Monoclinic CdNiSeTe from first principles

This crystal was derived from CdMnSeTe (R3m; itself made from CdTe by substitution) by replacing Mn by Ni.

Structure relaxed by PBEsol in a DFT program. Relaxed separately: the machine-learned potential PET-OMat-S and r2SCAN.

Computing times, on virtual CPUs of a shared Intel Xeon (Granite Rapids) server
Method | k-points | One run
PBEsol | 6×9×6 | 3 min on 4 CPUs
r2SCAN | 6×9×6 | 3.2 min on 2 CPUs
HSE06 | 3×5×3 | 5.5 min on 2 CPUs
PET-OMat-S | n/a | under 1 s on 1 CPU
One run is the wall time to compute the 8-atom cell from scratch, at fixed geometry with those k-points, plus any analysis of its bands, orbitals and charges, which differs between methods.

To within 0.02 Å, the relaxed crystal has the higher symmetry R3m. In a test of crystals so near a higher symmetry, about one in twenty had stopped over 1 meV per atom short of its minimum. The density of states is a broadened average over interpolated bands, and can be 20% or more from the value at the Fermi level itself. The properties listed below are for a state with no moment on Ni.

The crystal is monoclinic (Cm). Its 8-atom cell in POSCAR format:
CdNiSeTe
1.0
6.9954 0 -0.0027
0 4.0487 0
-2.3198 0 7.0418
Ni Se Cd Te
2 2 2 2
Direct
0.995 0 0.9863
0.4951 0.5 0.9863
0.888 0 0.6628
0.388 0.5 0.6628
0.9997 0.5 0.4986
0.4996 0 0.4985
0.8673 0.5 0.1024
0.3673 0 0.1023

Property | PBEsol | PET-OMat-S | r2SCAN
Formation energy (eV/atom) | −0.210 | −0.256 | −0.313
Volume per atom (Å³) | 24.93 | 26.42 | 25.66
Bulk modulus (GPa) | n/a | 51 | n/a
Density of states within 0.4 eV of E_F (states/eV per atom) | 0.71 | n/a | 0.72

It has no band gap in PBEsol.

At 0 K, PET-OMat-S finds no imaginary vibration in a supercell of 16 atoms.